Ti2NbSb (Ama2)

The starting structure is a calculated one from the Open Quantum Materials Database.

The geometry is from r2SCAN (our DFT code, 500 eV cutoff) under symmetry constraints. Single-point runs followed with the hybrid HSE06 (our DFT code). Values from PBEsol (our DFT code) and the machine-learned potential SevenNet-0 follow a separate relaxation.

Computing times, on virtual CPUs of a shared AMD EPYC server
Method | k-points | One run
r2SCAN (our DFT code) | 8×8×8 | 2.1 min on 1 CPU
PBEsol (our DFT code) | 8×8×8 | 80 s on 1 CPU
TM (VASP) | 8×8×8 | not given
LAK (VASP) | 8×8×8 | not given
HSE06 (our DFT code) | 7×7×7 | 4.2 min on 8 CPUs
SevenNet-0 | n/a | under 1 s on 1 CPU
One run is the wall time to compute the 8-atom cell from scratch, at fixed geometry with those k-points, plus any analysis of its bands, orbitals and charges, which differs between methods.

HSE06 tends to make a metal's bands too wide and its moments too large, so a GGA is often nearer to measurement. The density of states is a broadened average over interpolated bands, and can be 20% or more from the value at the Fermi level itself.

The crystal is orthorhombic (Ama2). Its primitive cell in POSCAR format:
Ti2NbSb
1.0
5.2352 0 0
0 3.6576 3.7313
0 -3.6576 3.7313
Ti Nb Sb
4 2 2
Direct
0 0.9992 0.9992
0.5 0.9992 0.9992
0.25 0.4788 0.7425
0.75 0.7425 0.4788
0.25 0.4929 0.2403
0.75 0.2403 0.4929
0.25 0.9862 0.4986
0.75 0.4986 0.9862

Property | r2SCAN | HSE06 | PBEsol | SevenNet-0
Formation energy (eV/atom) | −0.415 | n/a | −0.410 | −0.394
Volume per atom (Å³) | 17.86 | n/a | 17.38 | 18.15
Bulk modulus (GPa) | n/a | n/a | 148 | 136
Density of states at E_F (states/eV per atom) | 1.32 | 1.02 | 1.41 | n/a
Shear modulus (GPa) | n/a | n/a | 37 | 44
Debye temperature from elasticity (K) | n/a | n/a | 289 | 318
Highest phonon at Γ (cm⁻¹) | n/a | n/a | 286 | 201

It has no band gap in r2SCAN, and the states at the Fermi level are mainly Ti d and Nb d. It has none in HSE06 either.

At 0 K, r2SCAN finds no imaginary vibration in a supercell of 64 atoms.